Crystal record: Ge7STe6 (R-3m)

Ge7STe6 was modelled from Pb7STe6 (R-3m; itself made from PbTe by substitution) by replacing Pb by Ge.

r2SCAN: meta-GGA DFT (VASP), gave the structure
HSE06: hybrid DFT (VASP), at the r2SCAN geometry
PBEsol: plane-wave DFT (VASP), relaxed for itself
PET-OMAD-S: machine-learned potential, relaxed for itself

Computing times, on virtual CPUs of a shared AMD EPYC server
Method | k-points | One run
r2SCAN (VASP) | 10×10×10 | 23 min on 16 CPUs
PBEsol (VASP) | 10×10×10 | 10 min on 16 CPUs
OFR2 (VASP) | 10×10×10 | 7.6 min on 16 CPUs
HSE06 (VASP) | 4×4×4 | 2 h on 16 CPUs
PET-OMAD-S | n/a | under 1 s on 1 CPU
One run is the wall time to compute the 14-atom cell from scratch, at fixed geometry with those k-points, plus any analysis of its bands, orbitals and charges, which differs between methods. Semilocal runs correct the energies, forces and stresses of HSE06 (VASP) for a coarse k-mesh, and a single run's time leaves them out.

A machine-learned potential finds that this structure, once disturbed, distorts and gains at least 24 meV per atom. Spin-orbit coupling is left out of the properties listed below, though the crystal holds Te. The formation energy's elemental references include the S8 molecule. The HSE06 k-mesh is coarse, which can put its gap about 0.1 eV off.

{"space_group": "R-3m (No. 166, hexagonal axes)", "abc_angstrom": [4.168, 4.168, 71.169], "angles": [90, 90, 120], "sites": [["S", "3b", 0, 0, 0.5], ["Te", "6c", 0, 0, 0.3578], ["Te", "6c", 0, 0, 0.0734], ["Te", "6c", 0, 0, 0.2109], ["Ge", "6c", 0, 0, 0.2844], ["Ge", "6c", 0, 0, 0.4312], ["Ge", "6c", 0, 0, 0.147], ["Ge", "3a", 0, 0, 0]]}

At 0 K, PET-OMAD-S finds it unstable, with imaginary vibration at the zone centre (down to 87i cm⁻¹).

Method | Band gap (eV) | Formation energy (eV/atom) | Volume per atom (Å³) | Bulk modulus (GPa)
r2SCAN | 0.11 | −0.007 | 25.49 | n/a
HSE06 | 0.44 | n/a | n/a | n/a
PBEsol | 0.09 | −0.102 | 24.66 | n/a
PET-OMAD-S | n/a | −0.108 | 24.64 | 54

The r2SCAN gap is so narrow that the bands may be crossed or inverted.